Mn3Ni20As6 (Fm-3m)

The starting structure is that of Mn3Ni20P6 (Fm-3m), with P replaced by As.

Method
VASP relaxed the atoms and the lattice in PBE, with PBE PAW potentials (Mn_pv, Ni_pv, As), a 520 eV cutoff, Gaussian smearing of 0.1 eV and 4×4×4 k-points along the computed cell's own vectors. The spins are collinear and spin–orbit coupling is left out, so no moment has an orbital part. An atom's moment is the part within a sphere round it, so the atoms' moments needn't add up to the cell's. In a test, such moments on V to Ni lay typically 0.2 to 0.4 μB from measured ordered moments. In a test, a search of spin orders like the one below ended with antiparallel spins for three in four known antiferromagnets, and with parallel ones for seven in eight ferromagnets.

Computing times, on virtual CPUs of a shared server
Method | k-points | Work | Runs | Total CPU time
PBE (VASP) | 4×4×4 | 1 cell of 29 atoms, relaxed | 4 | 2.8 h
A total includes any relaxation, mostly from another method's geometry, and further runs for band edges, spin states, other properties or references, whose cells and meshes can differ.

The PBE formation energy is against the pure elements, each relaxed by the same method, and has no fitted corrections. In a test on known compounds, such values lay typically 0.05 eV per atom from measured enthalpies, and over 0.18 in one case of ten. It doesn't show whether the crystal is stable against other compounds.

Results
Property | Method and value
Net spin moment of the 29-atom cell | PBE gives 14.33 μB
Formation energy | PBE gives −0.093 eV/atom
Volume | PBE gives 12.67 Å³ per atom

In PBE the state given has parallel spins, and no gap or one of under 0.1 eV. Its spins started with sizes of 4 μB on Mn and 1.5 μB on Ni. The crystal was first relaxed from a start with parallel spins, and two other patterns of signs were then tried at that geometry. The first state is the one given. The nearest other had antiparallel spins that don't cancel, with a net moment of 4.79 μB for this cell, and lay 14 meV per atom of Mn above it. An order that wasn't tried may lie lower. The relaxation kept the symmetry of the atoms and their starting spins. Any distortions of under 0.02 Å were then averaged out.

Structure
The crystal is cubic, Fm-3m (No. 225), with a = 11.370 Å. These and the sites are of the conventional cell, and the computed one has 29 atoms.

Element | Site | Position | Spin moment in PBE (μB)
Mn | 8c | 1/4, 1/4, 1/4 | 3.94
Mn | 4a | 0, 0, 0 | 3.84
Ni | 32f | 0.1240, 0.1240, 0.3760 | 0.13
Ni | 48h | 0, 0.1757, 0.1757 | 0.11
As | 24e | 0, 0, 0.2686 | 0.00